Relaxed structures: Sc3AlN4

Hydrostatic pressure was applied to Sc3AlN4. The atoms and the lattice relaxed at each pressure.

Sc3AlN4 (I4/mmm), relaxed in r2SCAN (VASP):
{"group": "I4/mmm", "cell": {"a": 4.44, "c": 8.744}, "sites": [["Al", "2b", 0, 0, 0.5], ["N", "4c", 0, 0.5, 0], ["N", "4e", 0, 0, 0.2619], ["Sc", "2a", 0, 0, 0], ["Sc", "4d", 0, 0.5, 0.25]]}

Sc3AlN4 (I4/mmm), at 2.5 GPa, relaxed in r2SCAN (VASP):
{"group": "I4/mmm", "cell": {"a": 4.423, "c": 8.715}, "sites": [["Al", "2b", 0, 0, 0.5], ["N", "4c", 0, 0.5, 0], ["N", "4e", 0, 0, 0.2619], ["Sc", "2a", 0, 0, 0], ["Sc", "4d", 0, 0.5, 0.25]]}

Sc3AlN4 (I4/mmm), at 2.5 GPa, relaxed in PBEsol (VASP):
{"group": "I4/mmm", "cell": {"a": 4.393, "c": 8.675}, "sites": [["Al", "2b", 0, 0, 0.5], ["N", "4c", 0, 0.5, 0], ["N", "4e", 0, 0, 0.26], ["Sc", "2a", 0, 0, 0], ["Sc", "4d", 0, 0.5, 0.25]]}

Sc3AlN4 (I4/mmm), at 2.5 GPa, relaxed in HSE06 (VASP):
{"group": "I4/mmm", "cell": {"a": 4.412, "c": 8.695}, "sites": [["Al", "2b", 0, 0, 0.5], ["N", "4c", 0, 0.5, 0], ["N", "4e", 0, 0, 0.261], ["Sc", "2a", 0, 0, 0], ["Sc", "4d", 0, 0.5, 0.25]]}

Sc3AlN4 (I4/mmm), at 5 GPa, relaxed in r2SCAN (VASP):
{"group": "I4/mmm", "cell": {"a": 4.406, "c": 8.688}, "sites": [["Al", "2b", 0, 0, 0.5], ["N", "4c", 0, 0.5, 0], ["N", "4e", 0, 0, 0.2619], ["Sc", "2a", 0, 0, 0], ["Sc", "4d", 0, 0.5, 0.25]]}

Sc3AlN4 (I4/mmm), at 5 GPa, relaxed in PBEsol (VASP):
{"group": "I4/mmm", "cell": {"a": 4.377, "c": 8.647}, "sites": [["Al", "2b", 0, 0, 0.5], ["N", "4c", 0, 0.5, 0], ["N", "4e", 0, 0, 0.2601], ["Sc", "2a", 0, 0, 0], ["Sc", "4d", 0, 0.5, 0.25]]}

Sc3AlN4 (I4/mmm), at 10 GPa, relaxed in r2SCAN (VASP):
{"group": "I4/mmm", "cell": {"a": 4.375, "c": 8.635}, "sites": [["Al", "2b", 0, 0, 0.5], ["N", "4c", 0, 0.5, 0], ["N", "4e", 0, 0, 0.2619], ["Sc", "2a", 0, 0, 0], ["Sc", "4d", 0, 0.5, 0.25]]}

Sc3AlN4 (I4/mmm), at 10 GPa, relaxed in PBEsol (VASP):
{"group": "I4/mmm", "cell": {"a": 4.347, "c": 8.593}, "sites": [["Al", "2b", 0, 0, 0.5], ["N", "4c", 0, 0.5, 0], ["N", "4e", 0, 0, 0.2602], ["Sc", "2a", 0, 0, 0], ["Sc", "4d", 0, 0.5, 0.25]]}

Sc3AlN4 (I4/mmm), at 10 GPa, relaxed in HSE06 (VASP):
{"group": "I4/mmm", "cell": {"a": 4.366, "c": 8.616}, "sites": [["Al", "2b", 0, 0, 0.5], ["N", "4c", 0, 0.5, 0], ["N", "4e", 0, 0, 0.2611], ["Sc", "2a", 0, 0, 0], ["Sc", "4d", 0, 0.5, 0.25]]}
